Relaxed structures: GeSn4S2Te3

Hydrostatic pressure was applied to GeSn4S2Te3. The atoms and the lattice relaxed at each pressure.

GeSn4S2Te3 (I4mm), unstable to distortion according to a learned potential, relaxed in WC (SIESTA):
{"group": "I4mm", "cell": {"a": 4.3, "c": 30.308}, "sites": [["Ge", "2a", 0, 0, 0.9885], ["S", "2a", 0, 0, 0.3028], ["S", "2a", 0, 0, 0.9041], ["Sn", "2a", 0, 0, 0.2046], ["Sn", "2a", 0, 0, 0.3952], ["Sn", "2a", 0, 0, 0.5974], ["Sn", "2a", 0, 0, 0.8048], ["Te", "2a", 0, 0, 0.1004], ["Te", "2a", 0, 0, 0.4977], ["Te", "2a", 0, 0, 0.7045]]}

GeSn4S2Te3 (I4mm), at 0.5 GPa, relaxed in r2SCAN (VASP):
{"group": "I4mm", "cell": {"a": 4.316, "c": 30.778}, "sites": [["Ge", "2a", 0, 0, 0.9847], ["S", "2a", 0, 0, 0.3075], ["S", "2a", 0, 0, 0.9061], ["Sn", "2a", 0, 0, 0.2007], ["Sn", "2a", 0, 0, 0.394], ["Sn", "2a", 0, 0, 0.5943], ["Sn", "2a", 0, 0, 0.8036], ["Te", "2a", 0, 0, 0.1036], ["Te", "2a", 0, 0, 0.498], ["Te", "2a", 0, 0, 0.7075]]}

GeSn4S2Te3 (I4mm), at 0.5 GPa, relaxed in PBEsol (VASP):
{"group": "I4mm", "cell": {"a": 4.255, "c": 30.016}, "sites": [["Ge", "2a", 0, 0, 0.9876], ["S", "2a", 0, 0, 0.3031], ["S", "2a", 0, 0, 0.9046], ["Sn", "2a", 0, 0, 0.2049], ["Sn", "2a", 0, 0, 0.3951], ["Sn", "2a", 0, 0, 0.5972], ["Sn", "2a", 0, 0, 0.8047], ["Te", "2a", 0, 0, 0.1007], ["Te", "2a", 0, 0, 0.4975], ["Te", "2a", 0, 0, 0.7047]]}

GeSn4S2Te3 (I4mm), at 0.5 GPa, relaxed in WC (SIESTA):
{"group": "I4mm", "cell": {"a": 4.286, "c": 30.179}, "sites": [["Ge", "2a", 0, 0, 0.9891], ["S", "2a", 0, 0, 0.3023], ["S", "2a", 0, 0, 0.9039], ["Sn", "2a", 0, 0, 0.2052], ["Sn", "2a", 0, 0, 0.3954], ["Sn", "2a", 0, 0, 0.5977], ["Sn", "2a", 0, 0, 0.805], ["Te", "2a", 0, 0, 0.0997], ["Te", "2a", 0, 0, 0.4976], ["Te", "2a", 0, 0, 0.7041]]}

GeSn4S2Te3 (I4mm), at 1 GPa, relaxed in r2SCAN (VASP):
{"group": "I4mm", "cell": {"a": 4.301, "c": 30.598}, "sites": [["Ge", "2a", 0, 0, 0.9852], ["S", "2a", 0, 0, 0.3069], ["S", "2a", 0, 0, 0.906], ["Sn", "2a", 0, 0, 0.2011], ["Sn", "2a", 0, 0, 0.3941], ["Sn", "2a", 0, 0, 0.5948], ["Sn", "2a", 0, 0, 0.8036], ["Te", "2a", 0, 0, 0.1033], ["Te", "2a", 0, 0, 0.498], ["Te", "2a", 0, 0, 0.707]]}

GeSn4S2Te3 (I4mm), at 1 GPa, relaxed in PBEsol (VASP):
{"group": "I4mm", "cell": {"a": 4.241, "c": 29.892}, "sites": [["Ge", "2a", 0, 0, 0.9882], ["S", "2a", 0, 0, 0.3026], ["S", "2a", 0, 0, 0.9044], ["Sn", "2a", 0, 0, 0.2052], ["Sn", "2a", 0, 0, 0.3953], ["Sn", "2a", 0, 0, 0.5975], ["Sn", "2a", 0, 0, 0.8049], ["Te", "2a", 0, 0, 0.0999], ["Te", "2a", 0, 0, 0.4975], ["Te", "2a", 0, 0, 0.7044]]}

GeSn4S2Te3 (I4mm), at 1 GPa, relaxed in WC (SIESTA):
{"group": "I4mm", "cell": {"a": 4.272, "c": 30.057}, "sites": [["Ge", "2a", 0, 0, 0.99], ["S", "2a", 0, 0, 0.3018], ["S", "2a", 0, 0, 0.9036], ["Sn", "2a", 0, 0, 0.2055], ["Sn", "2a", 0, 0, 0.3956], ["Sn", "2a", 0, 0, 0.5982], ["Sn", "2a", 0, 0, 0.8054], ["Te", "2a", 0, 0, 0.0987], ["Te", "2a", 0, 0, 0.4975], ["Te", "2a", 0, 0, 0.7037]]}

GeSn4S2Te3 (I4mm), at 1.5 GPa, relaxed in r2SCAN (VASP):
{"group": "I4mm", "cell": {"a": 4.287, "c": 30.43}, "sites": [["Ge", "2a", 0, 0, 0.9857], ["S", "2a", 0, 0, 0.3062], ["S", "2a", 0, 0, 0.9059], ["Sn", "2a", 0, 0, 0.2016], ["Sn", "2a", 0, 0, 0.3942], ["Sn", "2a", 0, 0, 0.5952], ["Sn", "2a", 0, 0, 0.8037], ["Te", "2a", 0, 0, 0.1029], ["Te", "2a", 0, 0, 0.4979], ["Te", "2a", 0, 0, 0.7066]]}

GeSn4S2Te3 (I4mm), at 1.5 GPa, relaxed in PBEsol (VASP):
{"group": "I4mm", "cell": {"a": 4.229, "c": 29.778}, "sites": [["Ge", "2a", 0, 0, 0.9886], ["S", "2a", 0, 0, 0.3022], ["S", "2a", 0, 0, 0.9043], ["Sn", "2a", 0, 0, 0.2054], ["Sn", "2a", 0, 0, 0.3955], ["Sn", "2a", 0, 0, 0.5979], ["Sn", "2a", 0, 0, 0.8052], ["Te", "2a", 0, 0, 0.0993], ["Te", "2a", 0, 0, 0.4975], ["Te", "2a", 0, 0, 0.7041]]}

GeSn4S2Te3 (I4mm), at 1.5 GPa, relaxed in WC (SIESTA):
{"group": "I4mm", "cell": {"a": 4.26, "c": 29.957}, "sites": [["Ge", "2a", 0, 0, 0.9901], ["S", "2a", 0, 0, 0.3016], ["S", "2a", 0, 0, 0.9036], ["Sn", "2a", 0, 0, 0.2055], ["Sn", "2a", 0, 0, 0.3956], ["Sn", "2a", 0, 0, 0.5983], ["Sn", "2a", 0, 0, 0.8055], ["Te", "2a", 0, 0, 0.0987], ["Te", "2a", 0, 0, 0.4975], ["Te", "2a", 0, 0, 0.7036]]}
